Magnetic moments of Na6Ti2VF18 (P-3m1)

The starting structure is that of Na2TiF6 (P-3m1), with the Ti on one of its sites replaced by V.

VASP relaxed the atoms and the lattice in PBE+U, with PBE PAW potentials (F, Na_pv, Ti_pv, V_pv), a 520 eV cutoff, Gaussian smearing of 0.05 eV, U = 3.25 eV on V d and 3×3×5 k-points along the computed cell's own vectors. r2SCAN was run once at that geometry, with no U, from the same starting spins. The spins are collinear and spin–orbit coupling is left out, so no moment has an orbital part. An atom's moment is the part within a sphere round it, so the atoms' moments needn't add up to the cell's. In a test, such moments on V to Ni lay typically 0.2 to 0.4 μB from measured ordered moments.

Computing times, on virtual CPUs of a shared Intel Xeon server
Method | k-points | Work | Runs | Total CPU time
PBE+U (VASP) | 3×3×5 | 1 cell of 27 atoms, relaxed | 12 | 24 h
r2SCAN (VASP) | 3×3×5 | 1 cell of 27 atoms, fixed geometry | 1 | 3.9 h
A total includes any relaxation, mostly from another method's geometry, and further runs for band edges, spin states, other properties or references, whose cells and meshes can differ.

The PBE+U formation energy is against the pure elements, each relaxed by the same method but with no U on V. It includes the fitted corrections of Wang et al. (2021) that the Materials Project uses: −0.462 eV for each F and −1.700 eV for each V. In a test on known compounds, such values lay typically 0.05 eV per atom from measured enthalpies, and over 0.18 in one case of ten. It doesn't show whether the crystal is stable against other compounds.

The crystal is trigonal (P-3m1). Its 27-atom cell in extended XYZ format, in Å:
27
Lattice="9.6943 0 0 -4.8472 8.3955 0 0 0 4.6991" pbc="T T T"
F 3.489 3.579 3.426
F 4.847 1.226 3.426
F 6.205 3.579 3.426
F -1.359 4.809 1.259
F 0 7.161 1.259
F 1.358 4.809 1.259
F 6.198 2.014 1.262
F 4.847 4.354 1.262
F 3.496 2.014 1.262
F -3.459 7.59 0.989
F 0 1.599 0.989
F 3.458 7.59 0.989
F 1.388 0.798 3.697
F 4.847 6.788 3.697
F 8.305 0.798 3.697
F -1.351 6.373 3.423
F 0 4.033 3.423
F 1.351 6.373 3.423
Na 1.66 2.873 4.692
Na 6.508 5.515 4.692
Na 1.525 8.391 4.692
Na 3.186 5.515 4.692
Na 8.033 2.873 4.692
Na -1.526 8.391 4.692
Ti 4.847 2.794 2.34
Ti 0 5.593 2.345
V 4.847 8.391 4.692

Spin moments in μB, in the same order of atoms:
PBE+U: 0.00 0.00 0.00 0.00 0.00 0.00 0.00 0.00 0.00 0.00 0.00 0.00 0.00 0.00 0.00 0.00 0.00 0.00 0.00 0.00 0.00 0.00 0.00 0.00 0.00 0.00 0.99
r2SCAN: 0.00 0.00 0.00 0.00 0.00 0.00 0.00 0.00 0.00 0.00 0.00 0.00 0.00 0.00 0.00 0.00 0.00 0.00 0.00 0.00 0.00 0.00 0.00 0.00 0.00 0.00 0.97

Property | Method and value
Net spin moment of the 27-atom cell | PBE+U gives 1.00 μB, r2SCAN gives 1.00 μB
Formation energy | PBE+U gives −3.348 eV/atom
Volume | PBE+U gives 14.17 Å³ per atom

In PBE+U the state given has parallel spins, and a gap at the computed k-points. Its spins started with sizes of 0.6 μB on Ti and 3 μB on V. The crystal was relaxed from a start with parallel spins. No other order was tried, so the true one is left open. While the symmetry was kept, the lowest of these states had partly filled d levels and no gap. So it was relaxed again with no symmetry, which lets the d orbitals fill otherwise. That lowered it by 21 meV per atom, and gave the structure and values here. The orders weren't compared again. Any distortions of under 0.02 Å were then averaged out.